Relaxed structures: C3H3N7O3

In C3H3N7O3, every O atom was replaced by S, Se or Te. Each began in the structure of C3H3N7O3, and the atoms and the lattice relaxed within its symmetry.

C3H3N7O3 (P-1), relaxed in r2SCAN+D3(BJ):
{"group": "P-1", "cell": {"a": 5.101, "b": 7.635, "c": 9.288, "alpha": 98.72, "beta": 96.41, "gamma": 104.97}, "sites": [["C", "2i", 0.0476, 0.2567, 0.6841], ["C", "2i", 0.1267, 0.7994, 0.5395], ["C", "2i", 0.3293, 0.847, 0.6765], ["H", "2i", 0.2454, 0.9034, 0.7701], ["H", "2i", 0.4509, 0.2626, 0.6299], ["H", "2i", 0.4806, 0.0567, 0.3369], ["N", "2i", 0.0907, 0.7245, 0.0973], ["N", "2i", 0.1069, 0.2857, 0.8355], ["N", "2i", 0.1347, 0.2111, 0.4572], ["N", "2i", 0.1923, 0.7714, 0.401], ["N", "2i", 0.2443, 0.2472, 0.6014], ["N", "2i", 0.2468, 0.7297, 0.0204], ["N", "2i", 0.3713, 0.2934, 0.1994], ["O", "2i", 0.2526, 0.1379, 0.1379], ["O", "2i", 0.313, 0.4341, 0.1877], ["O", "2i", 0.387, 0.6768, 0.7012]]}

C3H3N7S3 (P-1), relaxed in rVV10:
{"group": "P-1", "cell": {"a": 5.114, "b": 9.341, "c": 10.058, "alpha": 112.51, "beta": 92.49, "gamma": 102.07}, "sites": [["C", "2i", 0.02, 0.226, 0.7053], ["C", "2i", 0.1331, 0.8272, 0.5125], ["C", "2i", 0.3169, 0.8588, 0.6452], ["H", "2i", 0.2317, 0.9192, 0.7438], ["H", "2i", 0.4257, 0.2155, 0.6496], ["H", "2i", 0.4786, 0.0737, 0.3532], ["N", "2i", 0.0662, 0.2618, 0.8525], ["N", "2i", 0.1263, 0.1717, 0.4827], ["N", "2i", 0.1298, 0.7131, 0.0791], ["N", "2i", 0.2104, 0.7942, 0.3764], ["N", "2i", 0.2216, 0.2054, 0.623], ["N", "2i", 0.2819, 0.6857, 0.9992], ["N", "2i", 0.3728, 0.2889, 0.2337], ["S", "2i", 0.229, 0.1033, 0.1152], ["S", "2i", 0.2809, 0.4543, 0.2458], ["S", "2i", 0.3497, 0.6631, 0.6367]]}

C3H3N7Se3 (P-1), unstable to distortion according to a learned potential, relaxed in rVV10:
{"group": "P-1", "cell": {"a": 4.945, "b": 7.284, "c": 12.619, "alpha": 91.9, "beta": 100.15, "gamma": 94.21}, "sites": [["C", "2i", 0.3863, 0.824, 0.715], ["C", "2i", 0.4786, 0.788, 0.6114], ["C", "2i", 0.4954, 0.755, 0.4444], ["H", "2i", 0.0521, 0.2496, 0.5188], ["H", "2i", 0.2117, 0.9093, 0.7072], ["H", "2i", 0.4394, 0.1175, 0.2245], ["N", "2i", 0.0264, 0.8291, 0.2312], ["N", "2i", 0.0294, 0.7156, 0.8638], ["N", "2i", 0.2201, 0.791, 0.2867], ["N", "2i", 0.2486, 0.2517, 0.4985], ["N", "2i", 0.2556, 0.2284, 0.3913], ["N", "2i", 0.3145, 0.7772, 0.5103], ["N", "2i", 0.4474, 0.742, 0.3323], ["Se", "2i", 0.2055, 0.4482, 0.0801], ["Se", "2i", 0.242, 0.5953, 0.7777], ["Se", "2i", 0.3023, 0.9121, 0.0033]]}
